Relaxed structures: MgZn2S2Se

In MgZn2S2Se at 2 GPa, every Zn atom was replaced by Cu, Cd or Hg. Each began in the structure of MgZn2S2Se, and the atoms and the lattice relaxed at 2 GPa within its symmetry.

MgCu2S2Se (P3m1), at 2 GPa, relaxed in PBE (Quantum ESPRESSO):
{"group": "P3m1", "cell": {"a": 3.822, "c": 9.475}, "sites": [["Cu", "1b", "1/3", "2/3", 0.9893], ["Cu", "1c", "2/3", "1/3", 0.6873], ["Mg", "1a", 0, 0, 0.3229], ["S", "1b", "1/3", "2/3", 0.2312], ["S", "1c", "2/3", "1/3", 0.9226], ["Se", "1a", 0, 0, 0.5968]]}

MgCd2S2Se (P3m1), at 2 GPa, relaxed in PBE (Quantum ESPRESSO):
{"group": "P3m1", "cell": {"a": 4.15, "c": 10.202}, "sites": [["Cd", "1b", "1/3", "2/3", 0.0056], ["Cd", "1c", "2/3", "1/3", 0.6738], ["Mg", "1a", 0, 0, 0.3209], ["S", "1b", "1/3", "2/3", 0.2555], ["S", "1c", "2/3", "1/3", 0.9221], ["Se", "1a", 0, 0, 0.5721]]}

MgHg2S2Se (P3m1), at 2 GPa, relaxed in PBE (Quantum ESPRESSO):
{"group": "P3m1", "cell": {"a": 4.183, "c": 10.235}, "sites": [["Hg", "1b", "1/3", "2/3", 0.0071], ["Hg", "1c", "2/3", "1/3", 0.6732], ["Mg", "1a", 0, 0, 0.3186], ["S", "1b", "1/3", "2/3", 0.2593], ["S", "1c", "2/3", "1/3", 0.9218], ["Se", "1a", 0, 0, 0.5702]]}
